BaSr3Zr4O12 (Im-3m)

BaSr3Zr4O12 was derived from BaTiO3 (Amm2) by replacing Ti by Zr, then relaxing it anew from a structure of space group P4mm, then replacing 75% of the Ba by Sr in an ordered pattern.

How was it computed?
The DFT code relaxed the cell in PBE, with the DFT code's soft PAW datasets, plane waves to 420 eV, Gaussian smearing of 0.02 eV. That geometry also served for the hybrid PBE0+D3(BJ).

Computing times, on virtual CPUs of a shared Intel Xeon (Granite Rapids) server
Method | k-points | One run
PBE | 4×4×4 | 16 s on 1 CPU
r2SCAN | 4×4×4 | 97 s on 2 CPUs
PBE0+D3(BJ) | 2×2×2 | 2.1 min on 1 CPU
One run is the wall time to compute the 20-atom cell from scratch, at fixed geometry with those k-points, plus any analysis of its bands, orbitals and charges, which differs between methods.

A machine-learned potential finds that this structure, once disturbed, distorts and gains at least 28 meV per atom.

Where are the atoms?
The crystal is cubic (Im-3m). Its primitive cell in POSCAR format:
BaSr3Zr4O12
1.0
4.1859 4.1859 4.1859
-4.1859 4.1859 -4.1859
-4.1859 4.1859 4.1859
O Zr Sr Ba
12 4 3 1
Direct
0.2514 0.2126 0.036
0.2514 0.7154 0.5332
0.7486 0.2126 0.5388
0.7486 0.7154 0.036
0.2514 0.9668 0.7846
0.2514 0.464 0.2874
0.7486 0.9612 0.2874
0.7486 0.464 0.7846
0 0.7154 0.2874
0 0.2126 0.7846
0.5028 0.7154 0.7846
0.4972 0.2126 0.2874
0 0.964 0.036
0 0.464 0.536
0.5 0.964 0.536
0.5 0.464 0.036
0.5 0.964 0.036
0.5 0.464 0.536
0 0.964 0.536
0 0.464 0.036

What is known of its stability?
At 0 K, PBE finds it unstable, with imaginary vibration at the zone centre (down to 156i cm⁻¹).

What does the calculation predict?
Band gap (eV): PBE gives 3.28, PBE0+D3(BJ) gives 5.52
Formation energy (eV/atom): PBE gives −3.251
Volume per atom (Å³): PBE gives 14.67
Harmonic-mean electron mass (m_e): PBE gives 0.511

In PBE the valence edge is mainly O p; the conduction edge is mainly Zr d.